Crystal record: Ti5Ir6Zn (Immm)

The starting structure is a calculated one from the Alexandria database (agm006066991).

The DFT code relaxed the cell in r2SCAN, with the DFT code's soft PAW datasets, plane waves to 500 eV, Gaussian smearing of 0.1 eV. That geometry also served for the hybrid HSE06. A copy was also relaxed with PBEsol and the machine-learned potential PET-OMat-S.

Computing times, on virtual CPUs of a shared Intel Xeon server
Method | k-points | One run
r2SCAN | 7×7×7 | 4.4 min on 2 CPUs
PBEsol | 7×7×7 | 72 s on 4 CPUs
r2SCAN+D3(BJ)-ATM | 7×7×7 | 3 min on 2 CPUs
HSE06 | 7×7×7 | 8 min on 16 CPUs
HSE12s | 7×7×7 | 4.3 min on 16 CPUs
PET-OMat-S | n/a | under 1 s on 1 CPU
One run is the wall time to compute the 12-atom cell from scratch, at fixed geometry with those k-points, plus any analysis of its bands, orbitals and charges, which differs between methods.

HSE06 tends to make a metal's bands too wide and its moments too large, so a GGA is often nearer to measurement. The density of states is a broadened average over interpolated bands, and can be 20% or more from the value at the Fermi level itself.

Property | r2SCAN | HSE06 | PBEsol | PET-OMat-S
Formation energy (eV/atom) | −0.884 | n/a | −0.790 | −0.810
Volume per atom (Å³) | 14.64 | n/a | 14.39 | 14.93
Bulk modulus (GPa) | n/a | n/a | 245 | 208
Density of states within 0.4 eV of E_F (states/eV per atom) | 0.63 | 0.43 | 0.68 | n/a
Shear modulus (GPa) | n/a | n/a | 95 | 79
Debye temperature from elasticity (K) | n/a | n/a | 357 | 328
Highest phonon at Γ (cm⁻¹) | n/a | n/a | 308 | 300

It has no band gap in r2SCAN, and the states at the Fermi level are mainly Ti d and Ir d. It has none in HSE06 or HSE12s either.

At 0 K, PBEsol finds no imaginary vibration at the zone centre, though PET-OMat-S finds it unstable, with imaginary vibration at the zone centre (down to 26i cm⁻¹).

The crystal is orthorhombic, Immm (No. 71), with a = 4.148 Å, b = 6.816 Å, c = 12.423 Å. Its sites are Ti 2a (0, 0, 0), 4i (0, 0, 0.3362), 4j (1/2, 0, 0.1632); Zn 2d (0, 1/2, 0); Ir 4h (0, 0.247, 1/2), 8l (0, 0.252, 0.1682).